Relaxed structures: Ta2W2TiC5

In Ta2W2TiC5, every W atom was replaced by V, Cr or Mo. Each began in the structure of Ta2W2TiC5, and the atoms and the lattice relaxed within its symmetry.

Ta2W2TiC5 (I4/mmm), relaxed in r2SCAN (VASP):
{"group": "I4/mmm", "cell": {"a": 3.115, "c": 21.942}, "sites": [["C", "2a", 0, 0, 0], ["C", "4e", 0, 0, 0.1988], ["C", "4e", 0, 0, 0.4021], ["Ta", "4e", 0, 0, 0.301], ["Ti", "2b", 0, 0, 0.5], ["W", "4e", 0, 0, 0.0954]]}

Ta2V2TiC5 (I4/mmm), relaxed in PBEsol (VASP):
{"group": "I4/mmm", "cell": {"a": 3.054, "c": 21.422}, "sites": [["C", "2a", 0, 0, 0], ["C", "4e", 0, 0, 0.197], ["C", "4e", 0, 0, 0.4031], ["Ta", "4e", 0, 0, 0.3037], ["Ti", "2b", 0, 0, 0.5], ["V", "4e", 0, 0, 0.095]]}

Ta2Cr2TiC5 (I4/mmm), spin-polarized, relaxed in PBEsol (VASP):
{"group": "I4/mmm", "cell": {"a": 3.056, "c": 21.282}, "sites": [["C", "2a", 0, 0, 0], ["C", "4e", 0, 0, 0.1965], ["C", "4e", 0, 0, 0.4032], ["Cr", "4e", 0, 0, 0.0946], ["Ta", "4e", 0, 0, 0.3055], ["Ti", "2b", 0, 0, 0.5]]}

Ta2Mo2TiC5 (I4/mmm), unstable to distortion according to a learned potential, relaxed in PBEsol (VASP):
{"group": "I4/mmm", "cell": {"a": 3.094, "c": 21.816}, "sites": [["C", "2a", 0, 0, 0], ["C", "4e", 0, 0, 0.1991], ["C", "4e", 0, 0, 0.4025], ["Mo", "4e", 0, 0, 0.0957], ["Ta", "4e", 0, 0, 0.302], ["Ti", "2b", 0, 0, 0.5]]}

Ta2Cr2TiC5 (I4/mmm), held on the lattice of Ta2W2TiC5, spin-polarized, relaxed in r2SCAN (VASP):
{"group": "I4/mmm", "cell": {"a": 3.115, "c": 21.942}, "sites": [["C", "2a", 0, 0, 0], ["C", "4e", 0, 0, 0.1969], ["C", "4e", 0, 0, 0.4023], ["Cr", "4e", 0, 0, 0.0953], ["Ta", "4e", 0, 0, 0.308], ["Ti", "2b", 0, 0, 0.5]]}

Ta2Cr2TiC5 (I4/mmm), held on the lattice of Ta2W2TiC5, spin-polarized, relaxed in PBEsol (VASP):
{"group": "I4/mmm", "cell": {"a": 3.098, "c": 21.805}, "sites": [["C", "2a", 0, 0, 0], ["C", "4e", 0, 0, 0.1965], ["C", "4e", 0, 0, 0.4032], ["Cr", "4e", 0, 0, 0.0937], ["Ta", "4e", 0, 0, 0.3072], ["Ti", "2b", 0, 0, 0.5]]}
